Relaxed structures: HgP2

In HgP2, a fraction x of the P atoms was replaced by As. Every composition used one cell of 12 atoms with 8 of these sites, and the atoms and the lattice relaxed.

HgP2 (Pna21), relaxed in AM05 (VASP):
{"group": "Pna2_1", "cell": {"a": 9.818, "b": 5.411, "c": 5.14}, "sites": [["Hg", "4a", 0.156, 0.8941, 0.9982], ["P", "4a", 0.0078, 0.2705, 0.8427], ["P", "4a", 0.1206, 0.5643, 0.6498]]}

Hg4AsP7 (P1), relaxed in PBEsol (our DFT code):
12
Lattice="-0.0011 -0.0095 -9.8386 0.0002 5.4394 0.0052 5.1659 0.0002 0.0006" pbc="T T T"
P 1.758 4.005 -9.756
P 0.826 2.409 -8.599
Hg 2.533 0.582 -8.245
Hg 5.154 3.309 -6.43
P 3.36 5.079 -6.091
P 4.344 1.251 -4.992
P 1.774 4.188 -4.833
P 0.783 0.356 -3.746
Hg 2.563 2.142 -3.381
Hg 0.009 4.749 -1.631
P 3.316 3.104 -1.205
As 4.377 1.407 -0.087

Hg4AsP7 (P1), relaxed in HSE06 (our DFT code):
12
Lattice="-0.0011 -0.0114 -9.8993 -0.0006 5.479 0.0063 5.2058 -0.0006 0.0006" pbc="T T T"
P 1.778 4.011 -9.823
P 0.829 2.427 -8.672
Hg 2.559 0.585 -8.294
Hg 5.195 3.329 -6.477
P 3.382 5.12 -6.112
P 4.381 1.237 -5.017
P 1.787 4.233 -4.868
P 0.784 0.346 -3.783
Hg 2.58 2.153 -3.399
Hg 0.009 4.801 -1.627
P 3.342 3.121 -1.203
As 4.406 1.439 -0.081

Hg4AsP7 (P1), relaxed in HISS (our DFT code):
12
Lattice="-0.0006 -0.0083 -9.8371 -0.0004 5.4332 0.0046 5.1766 -0.0003 0.0004" pbc="T T T"
P 1.769 3.978 -9.77
P 0.829 2.405 -8.619
Hg 2.538 0.561 -8.246
Hg 5.162 3.284 -6.435
P 3.368 5.076 -6.077
P 4.358 1.228 -4.978
P 1.777 4.199 -4.848
P 0.784 0.347 -3.758
Hg 2.563 2.154 -3.384
Hg 0.005 4.786 -1.61
P 3.33 3.099 -1.198
As 4.379 1.432 -0.07

Hg4As5P3 (P1), relaxed in PBEsol (our DFT code):
12
Lattice="-0.007 0.0003 -10.1478 -0.0024 5.5764 -0.0002 5.3836 -0.0023 0.0038" pbc="T T T"
P 1.796 4.121 -10.061
As 0.835 2.442 -8.807
Hg 2.648 0.549 -8.645
Hg 0.012 3.341 -6.49
As 3.493 5.182 -6.359
P 4.493 1.305 -5.146
P 1.814 4.286 -4.99
As 0.814 0.412 -3.796
Hg 2.709 2.268 -3.626
Hg 0.059 4.911 -1.554
As 3.458 3.206 -1.304
As 4.529 1.424 -0.092

Hg4As5P3 (P1), relaxed in AM05 (VASP):
12
Lattice="-0.0074 -0.0046 -10.1774 -0.0022 5.602 0.0025 5.4116 -0.0021 0.004" pbc="T T T"
P 1.807 4.129 -10.09
As 0.841 2.45 -8.836
Hg 2.666 0.548 -8.675
Hg 0.011 3.359 -6.508
As 3.51 5.206 -6.368
P 4.518 1.302 -5.158
P 1.823 4.307 -5.003
As 0.816 0.406 -3.811
Hg 2.721 2.269 -3.637
Hg 0.057 4.937 -1.548
As 3.475 3.222 -1.305
As 4.553 1.44 -0.09

Hg4As5P3 (P1), relaxed in HSE06 (our DFT code):
12
Lattice="-0.0033 -0.005 -10.2087 -0.0019 5.606 0.0028 5.4185 -0.0018 0.0018" pbc="T T T"
P 1.817 4.124 -10.133
As 0.846 2.455 -8.885
Hg 2.674 0.543 -8.683
Hg 0.013 3.353 -6.551
As 3.518 5.214 -6.371
P 4.53 1.294 -5.167
P 1.83 4.314 -5.029
As 0.819 0.395 -3.84
Hg 2.724 2.272 -3.631
Hg 0.051 4.96 -1.56
As 3.483 3.22 -1.295
As 4.555 1.453 -0.08

Hg4As5P3 (P1), relaxed in HISS (our DFT code):
12
Lattice="-0.0043 -0.0037 -10.1433 -0.0016 5.5578 0.002 5.3795 -0.0015 0.0024" pbc="T T T"
P 1.809 4.091 -10.082
As 0.849 2.435 -8.834
Hg 2.647 0.519 -8.62
Hg 0.012 3.308 -6.517
As 3.498 5.167 -6.328
P 4.497 1.285 -5.126
P 1.815 4.277 -5.007
As 0.814 0.391 -3.816
Hg 2.694 2.266 -3.609
Hg 0.041 4.943 -1.546
As 3.466 3.191 -1.289
As 4.52 1.444 -0.063

Hg2As3P (Pc), relaxed in PBEsol (our DFT code):
{"group": "Pc", "cell": {"a": 5.429, "b": 10.173, "c": 7.809, "beta": 133.89}, "sites": [["As", "2a", 0.2805, 0.1188, 0.9369], ["As", "2a", 0.4179, 0.2605, 0.7595], ["As", "2a", 0.9352, 0.3768, 0.0799], ["Hg", "2a", 0.608, 0.1059, 0.6009], ["Hg", "2a", 0.8718, 0.4025, 0.3844], ["P", "2a", 0.4051, 0.2415, 0.2384]]}

Hg2As3P (Pc), relaxed in HSE06 (our DFT code):
{"group": "Pc", "cell": {"a": 5.464, "b": 10.239, "c": 7.856, "beta": 133.95}, "sites": [["As", "2a", 0.281, 0.1217, 0.9378], ["As", "2a", 0.4212, 0.2588, 0.762], ["As", "2a", 0.9326, 0.3754, 0.0772], ["Hg", "2a", 0.6066, 0.1034, 0.6006], ["Hg", "2a", 0.8765, 0.4024, 0.3867], ["P", "2a", 0.4008, 0.243, 0.2357]]}

Hg2As3P (Pc), relaxed in HISS (our DFT code):
{"group": "Pc", "cell": {"a": 5.426, "b": 10.174, "c": 7.792, "beta": 134.05}, "sites": [["As", "2a", 0.2789, 0.122, 0.9375], ["As", "2a", 0.4218, 0.257, 0.7622], ["As", "2a", 0.931, 0.3755, 0.0769], ["Hg", "2a", 0.6032, 0.1027, 0.5962], ["Hg", "2a", 0.8836, 0.4019, 0.3915], ["P", "2a", 0.4002, 0.2443, 0.2357]]}

HgAs2 (Pna21), relaxed in r2SCAN (our DFT code):
{"group": "Pna2_1", "cell": {"a": 10.332, "b": 5.792, "c": 5.524}, "sites": [["As", "4a", 0.012, 0.2557, 0.8379], ["As", "4a", 0.1279, 0.5686, 0.6476], ["Hg", "4a", 0.1577, 0.8698, 0.0052]]}

HgAs2 (Pna21), relaxed in AM05 (VASP):
{"group": "Pna2_1", "cell": {"a": 10.308, "b": 5.759, "c": 5.535}, "sites": [["As", "4a", 0.011, 0.2554, 0.8375], ["As", "4a", 0.1294, 0.571, 0.6501], ["Hg", "4a", 0.1547, 0.8775, 0.0031]]}

HgAs2 (Pna21), relaxed in HISS (our DFT code):
{"group": "Pna2_1", "cell": {"a": 10.27, "b": 5.687, "c": 5.507}, "sites": [["As", "4a", 0.0072, 0.2574, 0.8379], ["As", "4a", 0.1276, 0.57, 0.6532], ["Hg", "4a", 0.1556, 0.8866, 0.9996]]}
